Orthorhombic BaSrZr2O6 from first principles

BaSrZr2O6 was modelled from SrSnO3 (Imma) by replacing Sn by Zr, then replacing 50% of the Sr by Ba in an ordered pattern.

PBEsol: plane-wave DFT (VASP), gave the structure
PBE0@PBE: hybrid DFT (GPAW), at the PBEsol geometry
MACE-MPA-0: machine-learned potential, relaxed for itself
rSCAN: meta-GGA DFT (VASP), at the PBEsol geometry

Computing times, on virtual CPUs of a shared server
Method | k-points | One run
PBEsol (VASP) | 6×6×6 | not given
rSCAN (VASP) | 6×6×6 | not given
PBE0@PBE (GPAW) | 3×3×3 | 3.4 min on 4 CPUs
MACE-MPA-0 | n/a | under 1 s on 1 CPU
One run is the wall time to compute the 10-atom cell from scratch, at fixed geometry with those k-points, plus any analysis of its bands, orbitals and charges, which differs between methods.

The crystal is orthorhombic (Imm2). Its primitive cell in extended XYZ format, in Å:
10
Lattice="-2.9335 4.1258 2.9408 2.9335 -4.1258 2.9408 2.9335 4.1258 -2.9408" pbc="T T T"
O 1.519 -0.275 4.353
O 1.414 0.275 1.412
O 4.453 0.275 1.412
O 1.414 3.851 1.412
O 0 2.063 3.383
O 2.933 2.063 -0.285
Ba 2.933 2.063 2.935
Sr 0 2.063 0.068
Zr 0 0.003 2.947
Zr 2.933 -0.003 0.006

Sr has 5 O at 2.57 to 2.65 Å; Zr has 6 O at 2.09 to 2.11 Å.

Property | Method and value
Band gap (eV) | PBEsol gives 3.48, PBE0@PBE gives 6.13, rSCAN gives 4.05
Formation energy (eV/atom) | PBEsol gives −3.394, MACE-MPA-0 gives −3.382
Volume per atom (Å³) | PBEsol gives 14.24, MACE-MPA-0 gives 14.92
Harmonic-mean electron mass (m_e) | PBEsol gives 0.657

In PBEsol the gap is indirect; the valence edge is mainly O p; the conduction edge is mainly Zr d.

A sample of this composition has been made, with a cell that fits Imma (Rout, 2006).

At 0 K, MACE-MPA-0 finds it unstable, with imaginary vibration at the zone centre (down to 35i cm⁻¹). Its PBEsol energy of mixing from SrZrO3 and BaZrO3 in the Imma structure is +10 meV/atom.